Relaxed structures: Tl3Cd2I7

Films of Tl3Cd2I7 with (010) faces were cut to different thicknesses. Each has the bulk's composition, and bare surfaces. The in-plane lattice was held at the bulk's, and all atoms relaxed.

Tl3Cd2I7 (Pbam), relaxed in PBEsol (VASP):
{"group": "Pbam", "cell": {"a": 13.313, "b": 14.744, "c": 4.503}, "sites": [["Cd", "4h", 0.2222, 0.6042, 0.5], ["I", "2d", 0, 0.5, 0.5], ["I", "4g", 0.1495, 0.7003, 0], ["I", "4h", 0.0755, 0.1795, 0.5], ["I", "4h", 0.2007, 0.9298, 0.5], ["Tl", "2a", 0, 0, 0], ["Tl", "4g", 0.1131, 0.3532, 0]]}

The (010) surface of Tl3Cd2I7 (Pbam), 7.4 Å film, relaxed in PBEsol (VASP):
12
Lattice="4.5042 0 0 0 13.3082 0 0 0 18.8955" pbc="T T F"
I 0 2.02 6.49
I 2.252 6.043 6.71
Cd 2.252 3.433 7.477
Tl 0 11.817 7.61
I 2.252 9.452 8.626
I 2.252 0 9.448
Tl 0 6.654 9.448
I 2.252 3.856 10.269
Tl 0 1.491 11.285
Cd 2.252 9.875 11.418
I 2.252 7.266 12.185
I 0 11.288 12.405

The (010) surface of Tl3Cd2I7 (Pbam), 14.7 Å film, relaxed in PBEsol (VASP):
24
Lattice="4.5042 0 0 0 13.3082 0 0 0 26.2644" pbc="T T F"
I 0 1.92 6.577
I 2.252 5.889 6.592
Cd 2.252 3.333 7.577
Tl 0 11.879 7.647
I 2.252 9.339 8.402
Tl 0 6.565 9.196
I 2.252 13.118 9.673
I 2.252 3.868 10.298
Cd 2.252 10.292 11.054
Tl 0 1.532 11.742
I 2.252 7.573 12.03
I 0 11.197 12.552
I 0 4.543 13.713
I 2.252 0.919 14.235
Tl 0 8.186 14.522
Cd 2.252 3.638 15.21
I 2.252 10.522 15.967
I 2.252 6.464 16.591
Tl 0 13.219 17.068
I 2.252 2.685 17.863
Tl 0 5.224 18.618
Cd 2.252 9.987 18.687
I 0 8.574 19.688
I 2.252 12.543 19.673

The (010) surface of Tl3Cd2I7 (Pbam), 22.1 Å film, relaxed in PBEsol (VASP):
36
Lattice="4.5042 0 0 0 13.3082 0 0 0 33.6333" pbc="T T F"
I 0 2.045 6.56
I 2.252 5.999 6.59
Cd 2.252 3.442 7.579
Tl 0 12.005 7.635
I 2.252 9.454 8.397
Tl 0 6.686 9.185
I 2.252 13.255 9.634
I 2.252 3.992 10.301
Cd 2.252 10.343 11.058
Tl 0 1.647 11.672
I 2.252 7.643 12.041
I 0 11.308 12.488
I 0 4.678 13.83
I 2.252 1.048 14.176
Tl 0 8.178 14.582
Cd 2.252 3.761 15.298
I 2.252 10.635 15.789
Tl 0 0 16.817
I 2.252 6.654 16.817
I 2.252 2.674 17.844
Cd 2.252 9.547 18.335
Tl 0 5.13 19.051
I 2.252 12.26 19.457
I 0 8.631 19.803
I 0 2 21.145
I 2.252 5.666 21.592
Tl 0 11.661 21.961
Cd 2.252 2.965 22.575
I 2.252 9.316 23.333
I 2.252 0.053 23.999
Tl 0 6.622 24.448
I 2.252 3.854 25.236
Tl 0 1.303 25.998
Cd 2.252 9.866 26.054
I 2.252 7.309 27.043
I 0 11.263 27.073
